Tetragonal NiCo2CuAl2 from first principles

This crystal was built from IrCo2CuAl2 (P-4m2; itself made from Al2Cu by substitution) by replacing Ir by Ni.

We optimised the atoms and lattice with plane-wave PBEsol in VASP, keeping the symmetry. For comparison we relaxed it with the machine-learned potential PET-OMat-S.

Computing times, on virtual CPUs of a shared server
Method | k-points | One run
PBEsol (VASP) | 8×8×3 | 2.2 min on 8 CPUs
PET-OMat-S | n/a | under 1 s on 1 CPU
One run is the wall time to compute the 12-atom cell from scratch, at fixed geometry with those k-points, plus any analysis of its bands, orbitals and charges, which differs between methods.

A machine-learned potential finds that this structure, once disturbed, distorts and gains at least 178 meV per atom. The density of states is a broadened average over interpolated bands, and can be 20% or more from the value at the Fermi level itself. Bulk NiCo2CuAl2 was computed with parallel spins. At its relaxed geometry under PBEsol, one antiparallel start ends about 145 meV per magnetic atom higher, and no other order was tried.

{"space_group": "P-4m2 (No. 115)", "abc_angstrom": [4.025, 4.025, 10.258], "angles": [90, 90, 90], "sites": [["Al", "2g", 0.5, 0, 0.0092], ["Al", "2g", 0, 0.5, 0.2571], ["Co", "2g", 0.5, 0, 0.2586], ["Co", "2g", 0.5, 0, 0.4907], ["Cu", "2e", 0, 0, 0.3783], ["Ni", "2e", 0, 0, 0.1277]]}

At 0 K, PET-OMat-S finds it unstable, with imaginary vibration at the zone centre (down to 114i cm⁻¹). In PBEsol it is unstable against its elements.

Formation energy (eV/atom): PBEsol gives 0.183, PET-OMat-S gives 0.146
Spin moment per atom (μB): PBEsol gives 0.50
Volume per atom (Å³): PBEsol gives 13.85, PET-OMat-S gives 14.35
Density of states within 0.4 eV of E_F (states/eV per atom): PBEsol gives 1.06

It has no band gap in PBEsol, and the states at the Fermi level are mainly Co d. Local-orbital PBE in the program CP2K has no result, as it didn't converge within the allowed steps.